Relaxed structures: CSi5

The amount of B in CSi5 was varied, by putting it in place of one Si atom (site 1 of 5) in cells of 36 and 12 atoms. In each cell the atoms and the lattice relaxed.

CSi5 (P-6m2), relaxed in LDA (CP2K):
{"group": "P-6m2", "cell": {"a": 3.525, "c": 17.94}, "sites": [["C", "2g", 0, 0, 0.2766], ["Si", "2g", 0, 0, 0.0646], ["Si", "2g", 0, 0, 0.3826], ["Si", "2h", "1/3", "2/3", 0.1165], ["Si", "2h", "1/3", "2/3", 0.2465], ["Si", "2h", "1/3", "2/3", 0.4358]]}

B substituting for Si (site 1 of 5) in CSi5 (P-6m2), 3.33% B, relaxed in r2SCAN (VASP):
{"group": "P31m", "cell": {"a": 6.106, "c": 18.012}, "sites": [["B", "1a", 0, 0, 0.3803], ["C", "1a", 0, 0, 0.2863], ["C", "1a", 0, 0, 0.7237], ["C", "2b", "1/3", "2/3", 0.2791], ["C", "2b", "1/3", "2/3", 0.7205], ["Si", "1a", 0, 0, 0.0643], ["Si", "1a", 0, 0, 0.6177], ["Si", "1a", 0, 0, 0.9348], ["Si", "2b", "1/3", "2/3", 0.0667], ["Si", "2b", "1/3", "2/3", 0.3863], ["Si", "2b", "1/3", "2/3", 0.6131], ["Si", "2b", "1/3", "2/3", 0.9372], ["Si", "3c", 0, 0.6645, 0.8833], ["Si", "3c", 0, 0.6656, 0.7527], ["Si", "3c", 0, 0.6692, 0.1193], ["Si", "3c", 0, 0.6697, 0.2503], ["Si", "3c", 0, 0.672, 0.5595], ["Si", "3c", 0, 0.7058, 0.4307]]}

B substituting for Si (site 1 of 5) in CSi5 (P-6m2), 3.33% B, relaxed in PBEsol (Quantum ESPRESSO):
{"group": "P31m", "cell": {"a": 6.068, "c": 18.025}, "sites": [["B", "1a", 0, 0, 0.621], ["C", "1a", 0, 0, 0.2756], ["C", "1a", 0, 0, 0.7137], ["C", "2b", "1/3", "2/3", 0.2794], ["C", "2b", "1/3", "2/3", 0.7208], ["Si", "1a", 0, 0, 0.0655], ["Si", "1a", 0, 0, 0.3812], ["Si", "1a", 0, 0, 0.9366], ["Si", "2b", "1/3", "2/3", 0.0623], ["Si", "2b", "1/3", "2/3", 0.3865], ["Si", "2b", "1/3", "2/3", 0.6134], ["Si", "2b", "1/3", "2/3", 0.9333], ["Si", "3c", 0, 0.2916, 0.5695], ["Si", "3c", 0, 0.3274, 0.4411], ["Si", "3c", 0, 0.3299, 0.8792], ["Si", "3c", 0, 0.3303, 0.7483], ["Si", "3c", 0, 0.3348, 0.2486], ["Si", "3c", 0, 0.3364, 0.1182]]}

B substituting for Si (site 1 of 5) in CSi5 (P-6m2), 3.33% B, relaxed in LDA (CP2K):
{"group": "P31m", "cell": {"a": 6.022, "c": 17.879}, "sites": [["B", "1a", 0, 0, 0.6206], ["C", "1a", 0, 0, 0.2762], ["C", "1a", 0, 0, 0.7137], ["C", "2b", "1/3", "2/3", 0.2797], ["C", "2b", "1/3", "2/3", 0.7206], ["Si", "1a", 0, 0, 0.0653], ["Si", "1a", 0, 0, 0.3818], ["Si", "1a", 0, 0, 0.9363], ["Si", "2b", "1/3", "2/3", 0.0625], ["Si", "2b", "1/3", "2/3", 0.3867], ["Si", "2b", "1/3", "2/3", 0.6132], ["Si", "2b", "1/3", "2/3", 0.9333], ["Si", "3c", 0, 0.2919, 0.5695], ["Si", "3c", 0, 0.3277, 0.441], ["Si", "3c", 0, 0.3303, 0.8796], ["Si", "3c", 0, 0.3304, 0.7488], ["Si", "3c", 0, 0.3346, 0.2481], ["Si", "3c", 0, 0.336, 0.1177]]}

B substituting for Si (site 1 of 5) in CSi5 (P-6m2), 10% B, relaxed in r2SCAN (VASP):
12
Lattice="3.4327 0 0 -1.7164 2.9728 0 0 0 18.0066" pbc="T T T"
Si 0 0 1.109
Si 0 1.982 2.138
Si 0 1.982 4.49
C 0 0 5.044
Si 0 0 6.966
Si 0 1.982 8.046
Si 0 1.982 10.381
B 0 0 11.138
C 0 0 12.804
Si 0 1.982 13.381
Si 0 1.982 15.749
Si 0 0 16.794

B substituting for Si (site 1 of 5) in CSi5 (P-6m2), 10% B, relaxed in PBEsol (Quantum ESPRESSO):
12
Lattice="3.4054 0 0 -1.7027 2.9492 0 0 0 18.052" pbc="T T T"
Si 0 0 1.104
Si 0 1.966 2.173
Si 0 1.966 4.525
C 0 0 5.059
Si 0 0 6.978
Si 0 1.966 8.089
Si 0 1.966 10.422
B 0 0 11.162
C 0 0 12.826
Si 0 1.966 13.384
Si 0 1.966 15.753
Si 0 0 16.836

B substituting for Si (site 1 of 5) in CSi5 (P-6m2), 10% B, relaxed in LDA (CP2K):
12
Lattice="3.3851 0 0 -1.6925 2.9316 0 0 0 17.8838" pbc="T T T"
Si 0 0 1.097
Si 0 1.954 2.139
Si 0 1.954 4.471
C 0 0 5.012
Si 0 0 6.916
Si 0 1.954 8.005
Si 0 1.954 10.321
B 0 0 11.059
C 0 0 12.711
Si 0 1.954 13.273
Si 0 1.954 15.62
Si 0 0 16.679
